Monoclinic SrGa4S7 from first principles

This crystal was derived from SrGa4O7 (C2/c) by replacing O by S.

Our DFT code relaxed the cell in r2SCAN, with our DFT code's soft PAW datasets, plane waves to 500 eV, Gaussian smearing of 0.02 eV. That geometry also served for the hybrid HSE06 (our DFT code). A copy was also relaxed with PBEsol (our DFT code).

Computing times, on virtual CPUs of a shared AMD EPYC server
Method | k-points | One run
r2SCAN (our DFT code) | 2×2×3 | 38 s on 2 CPUs
PBEsol (our DFT code) | 2×2×3 | 37 s on 1 CPU
r2SCAN+D4 (our DFT code) | 2×2×3 | 30 s on 1 CPU
RS-DDH (VASP) | 1×1×2 | not given
HSE06 (our DFT code) | 2×2×3 | 87 s on 2 CPUs
One run is the wall time to compute the 24-atom cell from scratch, at fixed geometry with those k-points, plus any analysis of its bands, orbitals and charges, which differs between methods. One run of RS-DDH (VASP) leaves out the run for its permittivity. Semilocal runs correct the energies, forces and stresses of HSE06 (our DFT code) for a coarse k-mesh, and a single run's time leaves them out.

The formation energy's elemental references include the S8 molecule. The HSE06 k-mesh is coarse, which can put its gap about 0.05 eV off.

{"space_group": "C2/c (No. 15)", "abc_angstrom": [16.535, 10.878, 6.826], "angles": [90, 106.11, 90], "sites": [["S", "4e", 0, 0.4581, 0.25], ["S", "8f", 0.1134, 0.0497, 0.0293], ["S", "8f", 0.1287, 0.7341, 0.112], ["S", "8f", 0.1812, 0.4065, 0.1273], ["Ga", "8f", 0.3796, 0.0612, 0.2186], ["Ga", "8f", 0.3255, 0.4102, 0.2215], ["Sr", "4e", 0, 0.1737, 0.25]]}

Property | Method and value
Band gap (eV) | r2SCAN gives 2.30, HSE06 gives 2.91, PBEsol gives 1.76
Formation energy (eV/atom) | r2SCAN gives −1.118, PBEsol gives −0.948
Volume per atom (Å³) | r2SCAN gives 24.57, PBEsol gives 24.04
Mean static permittivity | r2SCAN gives 10.0, PBEsol gives 11.6
Bulk modulus (GPa) | PBEsol gives 38
Harmonic-mean electron mass (m_e) | r2SCAN gives 0.331, HSE06 gives 0.307, PBEsol gives 0.288

In r2SCAN the valence edge is mainly S p; the conduction edge is mainly Ga s and S s. VdW-DF2 in the program VASP disagrees on the volume per atom, giving 26.50 Å³.

At 0 K, r2SCAN finds no imaginary vibration at the zone centre.